Relaxed structures: InSb

The amount of Cd in InSb was varied, by putting it in place of one In atom in cells of 48, 32 and 16 atoms. In each cell the atoms and the lattice relaxed.

InSb (P63mc), relaxed in SG4 (VASP):
{"group": "P6_3mc", "cell": {"a": 4.596, "c": 7.554}, "sites": [["In", "2b", "1/3", "2/3", 0.9998], ["Sb", "2b", "1/3", "2/3", 0.3739]]}

InSb (P63mc), relaxed in r2SCAN+D3(BJ)-ATM (our DFT code):
{"group": "P6_3mc", "cell": {"a": 4.602, "c": 7.576}, "sites": [["In", "2b", "1/3", "2/3", 0.9999], ["Sb", "2b", "1/3", "2/3", 0.3738]]}

Cd substituting for In in InSb (P63mc), 4.17% Cd, relaxed in r2SCAN (our DFT code):
{"group": "R3", "cell": {"a": 15.99, "c": 22.823}, "sites": [["Cd", "3a", 0, 0, 0.0003], ["In", "3a", 0, 0, 0.3334], ["In", "3a", 0, 0, 0.6677], ["In", "9b", 0.0005, 0.8325, 0.8342], ["In", "9b", 0.0007, 0.3337, 0.8332], ["In", "9b", 0.0013, 0.5021, 0.6663], ["In", "9b", 0.1647, 0.1645, 0.1672], ["In", "9b", 0.1656, 0.8312, 0.6657], ["In", "9b", 0.166, 0.3334, 0.3332], ["In", "9b", 0.1666, 0.667, 0.1666], ["Sb", "3a", 0, 0, 0.1233], ["Sb", "3a", 0, 0, 0.458], ["Sb", "3a", 0, 0, 0.7921], ["Sb", "9b", 0.0001, 0.8351, 0.9579], ["Sb", "9b", 0.0001, 0.3324, 0.958], ["Sb", "9b", 0.0003, 0.8335, 0.2917], ["Sb", "9b", 0.0009, 0.5008, 0.7912], ["Sb", "9b", 0.1664, 0.1659, 0.6246], ["Sb", "9b", 0.1666, 0.3335, 0.4578], ["Sb", "9b", 0.1666, 0.8325, 0.7906]]}

Cd substituting for In in InSb (P63mc), 4.17% Cd, relaxed in PBEsol (our DFT code):
{"group": "R3", "cell": {"a": 15.895, "c": 22.715}, "sites": [["Cd", "3a", 0, 0, 0.0004], ["In", "3a", 0, 0, 0.3335], ["In", "3a", 0, 0, 0.6677], ["In", "9b", 0.0005, 0.8325, 0.8342], ["In", "9b", 0.0008, 0.3337, 0.8332], ["In", "9b", 0.0015, 0.5021, 0.6664], ["In", "9b", 0.1646, 0.1644, 0.1673], ["In", "9b", 0.1657, 0.8311, 0.6657], ["In", "9b", 0.1661, 0.3334, 0.3333], ["In", "9b", 0.1666, 0.667, 0.1666], ["Sb", "3a", 0, 0, 0.1228], ["Sb", "3a", 0, 0, 0.4581], ["Sb", "3a", 0, 0, 0.7921], ["Sb", "9b", 0.0001, 0.3324, 0.9579], ["Sb", "9b", 0.0001, 0.8333, 0.2917], ["Sb", "9b", 0.0001, 0.8359, 0.958], ["Sb", "9b", 0.001, 0.5008, 0.7912], ["Sb", "9b", 0.1664, 0.166, 0.6245], ["Sb", "9b", 0.1666, 0.3335, 0.4578], ["Sb", "9b", 0.1666, 0.8324, 0.7905]]}

Cd substituting for In in InSb (P63mc), 4.17% Cd, relaxed in SG4 (VASP):
{"group": "R3", "cell": {"a": 15.885, "c": 22.638}, "sites": [["Cd", "3a", 0, 0, 0.8336], ["In", "3a", 0, 0, 0.1667], ["In", "3a", 0, 0, 0.5011], ["In", "9b", 0.0006, 0.8325, 0.6675], ["In", "9b", 0.0008, 0.3338, 0.6665], ["In", "9b", 0.0014, 0.5023, 0.4996], ["In", "9b", 0.1647, 0.1644, 0.0006], ["In", "9b", 0.1655, 0.831, 0.4988], ["In", "9b", 0.1659, 0.3334, 0.1665], ["In", "9b", 0.1665, 0.667, 0.9998], ["Sb", "3a", 0, 0, 0.2914], ["Sb", "3a", 0, 0, 0.6257], ["Sb", "3a", 0, 0, 0.9563], ["Sb", "9b", 0.0001, 0.3323, 0.7914], ["Sb", "9b", 0.0002, 0.8358, 0.7914], ["Sb", "9b", 0.0002, 0.8334, 0.1252], ["Sb", "9b", 0.0011, 0.5009, 0.6246], ["Sb", "9b", 0.1663, 0.1658, 0.458], ["Sb", "9b", 0.1665, 0.3335, 0.2912], ["Sb", "9b", 0.1666, 0.8324, 0.6238]]}

Cd substituting for In in InSb (P63mc), 4.17% Cd, relaxed in HSE06 (VASP):
{"group": "R3", "cell": {"a": 15.973, "c": 22.75}, "sites": [["Cd", "3a", 0, 0, 0.0004], ["In", "3a", 0, 0, 0.3333], ["In", "3a", 0, 0, 0.6676], ["In", "9b", 0.0005, 0.8325, 0.8341], ["In", "9b", 0.0007, 0.3337, 0.8332], ["In", "9b", 0.0013, 0.5022, 0.6663], ["In", "9b", 0.1648, 0.1646, 0.1673], ["In", "9b", 0.1656, 0.8312, 0.6656], ["In", "9b", 0.1659, 0.3334, 0.3332], ["In", "9b", 0.1666, 0.667, 0.1665], ["Sb", "3a", 0, 0, 0.1238], ["Sb", "3a", 0, 0, 0.458], ["Sb", "3a", 0, 0, 0.7921], ["Sb", "9b", 0.0001, 0.8348, 0.9579], ["Sb", "9b", 0.0001, 0.3324, 0.958], ["Sb", "9b", 0.0003, 0.8334, 0.2918], ["Sb", "9b", 0.0009, 0.5008, 0.7912], ["Sb", "9b", 0.1664, 0.1658, 0.6246], ["Sb", "9b", 0.1665, 0.3335, 0.4579], ["Sb", "9b", 0.1666, 0.8325, 0.7906]]}

Cd substituting for In in InSb (P63mc), 4.17% Cd, relaxed in LDA (CP2K):
{"group": "R3", "cell": {"a": 15.752, "c": 22.492}, "sites": [["Cd", "3a", 0, 0, 0.8337], ["In", "3a", 0, 0, 0.1668], ["In", "3a", 0, 0, 0.501], ["In", "9b", 0.0006, 0.8325, 0.6676], ["In", "9b", 0.0007, 0.3337, 0.6666], ["In", "9b", 0.0014, 0.5021, 0.4996], ["In", "9b", 0.1647, 0.1645, 0.0005], ["In", "9b", 0.1656, 0.8311, 0.499], ["In", "9b", 0.166, 0.3334, 0.1665], ["In", "9b", 0.1666, 0.667, 0.9999], ["Sb", "3a", 0, 0, 0.2914], ["Sb", "3a", 0, 0, 0.6255], ["Sb", "3a", 0, 0, 0.9563], ["Sb", "9b", 0.0001, 0.3324, 0.7913], ["Sb", "9b", 0.0001, 0.8357, 0.7914], ["Sb", "9b", 0.0002, 0.8334, 0.125], ["Sb", "9b", 0.001, 0.5008, 0.6245], ["Sb", "9b", 0.1664, 0.1659, 0.4579], ["Sb", "9b", 0.1666, 0.8325, 0.6239], ["Sb", "9b", 0.1666, 0.3335, 0.2912]]}

Cd substituting for In in InSb (P63mc), 6.25% Cd, relaxed in r2SCAN (our DFT code):
32
Lattice="-6.931 4.0016 7.6033 6.9318 -4.0021 7.6043 4.6054 7.9778 -7.6038" pbc="T T T"
In 4.613 5.315 -3.809
Sb -0.022 5.3 -0.964
Sb 4.589 5.309 -0.962
In 4.596 2.63 -0.018
Cd -0.001 2.66 0.007
In 2.268 6.635 -0.012
In 6.919 6.614 -0.014
Sb 2.312 -1.32 2.832
Sb 4.602 2.647 2.832
Sb 0.002 2.658 2.814
Sb 9.237 2.656 2.835
Sb 2.295 6.641 2.834
Sb 6.929 6.632 2.833
Sb -2.301 6.652 2.833
In -2.283 1.349 3.818
In 2.279 1.343 3.825
In 6.92 1.343 3.817
In -0.007 5.291 3.818
In 4.612 5.313 3.795
In 2.274 9.304 3.816
Sb 4.634 -2.645 6.64
Sb -4.651 5.345 6.637
Sb 4.606 5.338 6.641
Sb -2.307 1.331 6.657
Sb 2.317 1.321 6.667
Sb -0.003 5.321 6.657
In -4.608 2.695 7.586
In 0.008 2.654 7.627
In 4.641 2.667 7.589
In 2.297 6.684 7.592
Sb 0.002 2.658 10.467
In 2.327 1.316 11.416

Cd substituting for In in InSb (P63mc), 6.25% Cd, relaxed in PBEsol (our DFT code):
32
Lattice="-6.8897 3.9778 7.5505 6.8907 -3.9783 7.5517 4.5757 7.9266 -7.5511" pbc="T T T"
In 4.585 5.28 -3.783
Sb -0.025 5.256 -0.954
Sb 4.558 5.275 -0.954
Cd -0.002 2.643 0.006
In 4.565 2.612 -0.019
In 2.251 6.593 -0.013
In 6.875 6.569 -0.016
Sb 2.3 -1.312 2.813
Sb 0.004 2.64 2.784
Sb 4.574 2.627 2.813
Sb 9.181 2.637 2.815
Sb -2.287 6.609 2.813
Sb 2.281 6.598 2.815
Sb 6.888 6.588 2.814
In -2.267 1.341 3.79
In 2.265 1.335 3.8
In 6.878 1.333 3.79
In -0.007 5.256 3.79
In 4.584 5.278 3.768
In 2.258 9.244 3.79
Sb 4.614 -2.622 6.598
Sb -2.294 1.324 6.612
Sb 2.302 1.313 6.624
Sb -4.635 5.318 6.594
Sb -0.006 5.288 6.612
Sb 4.576 5.304 6.597
In -4.581 2.682 7.531
In 4.613 2.65 7.535
In 2.281 6.644 7.538
In 0.008 2.638 7.575
Sb 0.002 2.641 10.397
In 2.314 1.306 11.336

Cd substituting for In in InSb (P63mc), 6.25% Cd, relaxed in SG4 (VASP):
32
Lattice="-6.895 3.9808 7.5377 6.8965 -3.9817 7.5397 4.567 7.912 -7.5387" pbc="T T T"
In 4.582 5.268 -3.777
Sb -0.039 5.253 -0.953
Sb 4.548 5.263 -0.952
Sb 2.269 9.236 -0.936
Cd -0.003 2.639 0.003
In 4.562 2.602 -0.022
In 2.241 6.579 -0.013
In 6.863 6.553 -0.016
Sb 2.304 -1.312 2.807
Sb 0.005 2.634 2.78
Sb 4.572 2.617 2.807
Sb 9.184 2.622 2.812
Sb -2.291 6.603 2.809
Sb 2.278 6.584 2.811
Sb 6.884 6.569 2.81
In -2.269 1.343 3.785
In 2.265 1.33 3.797
In 6.876 1.326 3.782
In -0.014 5.249 3.785
In 4.581 5.264 3.762
In 2.246 9.231 3.781
Sb 4.611 -2.619 6.586
Sb 2.299 1.31 6.617
Sb -4.642 5.318 6.581
Sb -0.012 5.283 6.603
Sb 4.568 5.296 6.587
In 4.609 2.647 7.522
In -4.583 2.685 7.516
In 2.276 6.636 7.526
In 0.005 2.634 7.565
Sb 0.004 2.635 10.383
In 2.316 1.3 11.315

Cd substituting for In in InSb (P63mc), 6.25% Cd, relaxed in HSE06 (VASP):
32
Lattice="-6.9288 4.0003 7.576 6.9306 -4.0014 7.5782 4.5885 7.9497 -7.5771" pbc="T T T"
In 4.6 5.295 -3.796
Sb -0.037 5.292 -0.963
Sb 4.574 5.288 -0.959
Sb 2.28 9.279 -0.943
Cd 0 2.649 0.009
In 4.588 2.614 -0.019
In 2.259 6.609 -0.011
In 6.899 6.586 -0.014
Sb 2.313 -1.321 2.822
Sb 0.002 2.648 2.812
Sb 4.595 2.632 2.822
Sb 9.227 2.634 2.826
Sb -2.307 6.636 2.823
Sb 2.287 6.617 2.825
Sb 6.913 6.602 2.824
In -2.287 1.35 3.805
In 2.277 1.335 3.812
In 6.908 1.331 3.801
In -0.018 5.28 3.805
In 4.6 5.292 3.781
In 2.255 9.277 3.8
Sb 4.624 -2.641 6.615
Sb 2.311 1.315 6.644
Sb -4.652 5.335 6.612
Sb -0.011 5.309 6.634
Sb 4.592 5.318 6.618
In 0.007 2.646 7.599
In -4.604 2.694 7.557
In 4.631 2.656 7.563
In 2.291 6.662 7.566
Sb 0.002 2.648 10.429
In 2.323 1.308 11.373

Cd substituting for In in InSb (P63mc), 6.25% Cd, relaxed in LDA (CP2K):
32
Lattice="-6.8353 3.9464 7.4902 6.8373 -3.9475 7.4926 4.5301 7.8487 -7.4914" pbc="T T T"
In 4.543 5.227 -3.752
Sb -0.034 5.212 -0.947
Sb 4.515 5.221 -0.948
Sb 2.253 9.161 -0.934
Cd -0.002 2.617 0.005
In 4.526 2.583 -0.018
In 2.229 6.526 -0.01
In 6.809 6.504 -0.014
Sb 2.283 -1.302 2.789
Sb 0.004 2.614 2.762
Sb 4.535 2.598 2.789
Sb 9.105 2.603 2.794
Sb -2.273 6.548 2.79
Sb 2.259 6.533 2.793
Sb 6.825 6.52 2.791
In 4.542 5.224 3.74
In -2.252 1.331 3.76
In 2.246 1.319 3.769
In 6.818 1.315 3.761
In -0.013 5.209 3.76
In 2.231 9.157 3.76
Sb 4.572 -2.6 6.545
Sb -4.599 5.271 6.541
Sb 4.533 5.251 6.544
Sb 2.279 1.3 6.569
Sb -0.009 5.24 6.558
In 0.005 2.613 7.517
In 4.569 2.623 7.478
In -4.543 2.659 7.472
In 2.26 6.578 7.481
Sb 0.003 2.614 10.315
In 2.295 1.291 11.248

Cd substituting for In in InSb (P63mc), 12.5% Cd, relaxed in r2SCAN (our DFT code):
16
Lattice="-4.5936 -0.0003 7.6105 4.5936 -0.0003 7.6105 -4.5936 8.0074 -0.0003" pbc="T T T"
Sb 0 2.679 2.829
Sb -2.278 6.68 2.826
In -2.271 1.333 3.833
In -4.594 5.35 3.785
Sb -4.594 5.295 6.619
Sb -2.333 1.344 6.659
Sb 2.333 1.344 6.659
Sb 0 5.336 6.688
In 0 2.635 7.597
Cd -4.594 2.688 7.638
In -6.846 6.691 7.58
In -2.341 6.691 7.58
Sb -2.315 6.68 10.436
Sb 0 2.662 10.452
In -2.323 1.333 11.443
In -4.594 5.314 11.453

Cd substituting for In in InSb (P63mc), 12.5% Cd, relaxed in PBEsol (our DFT code):
16
Lattice="-4.5645 -0.0008 7.554 4.5645 -0.0008 7.554 -4.5645 7.9579 -0.0009" pbc="T T T"
Sb 0 2.664 2.801
Sb -2.261 6.64 2.804
In -2.255 1.325 3.805
In -4.564 5.316 3.75
Sb -2.329 1.341 6.614
Sb 2.329 1.341 6.614
Sb -4.564 5.251 6.569
Sb 0 5.302 6.647
In 0 2.613 7.536
In -6.798 6.65 7.519
In -2.331 6.65 7.519
Cd -4.564 2.673 7.582
Sb 0 2.643 10.373
Sb -2.304 6.639 10.358
In -2.309 1.324 11.359
In -4.564 5.279 11.375

Cd substituting for In in InSb (P63mc), 12.5% Cd, relaxed in SG4 (VASP):
16
Lattice="-4.5611 -0.0012 7.5416 4.5611 -0.0012 7.5416 -4.5611 7.9544 -0.0013" pbc="T T T"
Sb 0 2.666 2.803
Sb -2.255 6.637 2.798
In -4.561 5.314 3.731
In -2.254 1.323 3.799
Sb -4.561 5.248 6.547
Sb -2.331 1.34 6.604
Sb 2.331 1.34 6.604
Sb 0 5.298 6.647
In 0 2.605 7.52
In -6.788 6.647 7.504
In -2.334 6.647 7.504
Cd -4.561 2.677 7.574
Sb -2.306 6.636 10.339
Sb 0 2.639 10.354
In -2.308 1.322 11.34
In -4.561 5.278 11.367

Cd substituting for In in InSb (P63mc), 12.5% Cd, relaxed in r2SCAN+D3(BJ)-ATM (our DFT code):
16
Lattice="-4.5712 -0.0005 7.5782 4.5712 -0.0005 7.5782 -4.5712 7.9724 -0.0006" pbc="T T T"
Sb 0 2.668 2.817
Sb -2.266 6.651 2.812
In -2.26 1.326 3.817
In -4.571 5.326 3.766
Sb -2.324 1.339 6.63
Sb 2.324 1.339 6.63
Sb -4.571 5.269 6.587
Sb 0 5.312 6.662
In -6.811 6.662 7.547
In -2.331 6.662 7.547
In 0 2.623 7.565
Cd -4.571 2.678 7.608
Sb 0 2.65 10.406
Sb -2.305 6.651 10.391
In -2.311 1.326 11.395
In -4.571 5.29 11.408

Cd substituting for In in InSb (P63mc), 12.5% Cd, relaxed in HSE06 (VASP):
16
Lattice="-4.5916 -0.0018 7.591 4.5916 -0.0018 7.591 -4.5916 8.0052 -0.0019" pbc="T T T"
Sb 0 2.679 2.828
Sb -2.277 6.676 2.818
In -2.27 1.327 3.823
In -4.592 5.35 3.771
Sb -2.329 1.339 6.642
Sb 2.329 1.339 6.642
Sb -4.592 5.303 6.6
Sb 0 5.335 6.673
In 0 2.634 7.575
Cd -4.592 2.692 7.615
In -6.844 6.685 7.556
In -2.34 6.685 7.556
Sb 0 2.66 10.425
Sb -2.315 6.674 10.409
In -2.322 1.325 11.414
In -4.592 5.313 11.424

Cd substituting for In in InSb (P63mc), 12.5% Cd, relaxed in LDA (CP2K):
16
Lattice="-4.5242 -0.0005 7.4956 4.5242 -0.0005 7.4956 -4.5242 7.8891 -0.0005" pbc="T T T"
Sb 0 2.641 2.778
Sb -2.242 6.582 2.782
In -4.524 5.27 3.725
In -2.236 1.313 3.775
Sb -4.524 5.209 6.52
Sb -2.304 1.328 6.561
Sb 2.304 1.328 6.561
Sb 0 5.256 6.591
Cd -4.524 2.649 7.521
In 0 2.594 7.482
In -6.741 6.592 7.464
In -2.307 6.592 7.464
Sb 0 2.621 10.295
Sb -2.282 6.582 10.278
In -2.289 1.312 11.271
In -4.524 5.235 11.284
